Relaxed structures: ZrTiSe4

In ZrTiSe4, every Ti atom was replaced by V, Nb, Mo or Sn. Each began in the structure of ZrTiSe4, and the atoms and the lattice relaxed within its symmetry.

ZrNbSe4 (P2/m), relaxed in r2SCAN+rVV10 (VASP):
{"group": "P2/m", "cell": {"a": 6.215, "b": 3.625, "c": 6.311, "beta": 90.16}, "sites": [["Nb", "1f", 0, 0.5, 0.5], ["Se", "2m", 0.2582, 0, 0.341], ["Se", "2n", 0.2617, 0.5, 0.8251], ["Zr", "1a", 0, 0, 0]]}

ZrNbSe4 (P2/m), relaxed in rev-vdW-DF2 (VASP):
{"group": "P2/m", "cell": {"a": 6.161, "b": 3.597, "c": 6.256, "beta": 90.13}, "sites": [["Nb", "1f", 0, 0.5, 0.5], ["Se", "2m", 0.2651, 0, 0.341], ["Se", "2n", 0.2687, 0.5, 0.8255], ["Zr", "1a", 0, 0, 0]]}

ZrMoSe4 (P2/m), unstable to distortion according to a learned potential, relaxed in r2SCAN+rVV10 (VASP):
{"group": "P2/m", "cell": {"a": 6.151, "b": 3.549, "c": 6.2, "beta": 90.06}, "sites": [["Mo", "1e", 0.5, 0.5, 0], ["Se", "2m", 0.3458, 0, 0.2591], ["Se", "2n", 0.1767, 0.5, 0.7328], ["Zr", "1a", 0, 0, 0]]}

ZrSnSe4 (P2/m), relaxed in r2SCAN+rVV10 (VASP):
{"group": "P2/m", "cell": {"a": 6.186, "b": 3.801, "c": 6.695, "beta": 91.88}, "sites": [["Se", "2m", 0.253, 0, 0.6713], ["Se", "2n", 0.2558, 0.5, 0.1663], ["Sn", "1f", 0, 0.5, 0.5], ["Zr", "1a", 0, 0, 0]]}

ZrSnSe4 (P2/m), held on the lattice of ZrTiSe4, relaxed in r2SCAN+rVV10 (VASP):
{"group": "P2/m", "cell": {"a": 6.122, "b": 3.679, "c": 6.375, "beta": 90.05}, "sites": [["Se", "2m", 0.2642, 0, 0.3361], ["Se", "2n", 0.2681, 0.5, 0.8416], ["Sn", "1f", 0, 0.5, 0.5], ["Zr", "1a", 0, 0, 0]]}

ZrSnSe4 (P2/m), held on the lattice of ZrTiSe4, relaxed in rev-vdW-DF2 (VASP):
{"group": "P2/m", "cell": {"a": 6.051, "b": 3.647, "c": 6.323, "beta": 90.07}, "sites": [["Se", "2m", 0.2739, 0, 0.3318], ["Se", "2n", 0.2771, 0.5, 0.8438], ["Sn", "1f", 0, 0.5, 0.5], ["Zr", "1a", 0, 0, 0]]}
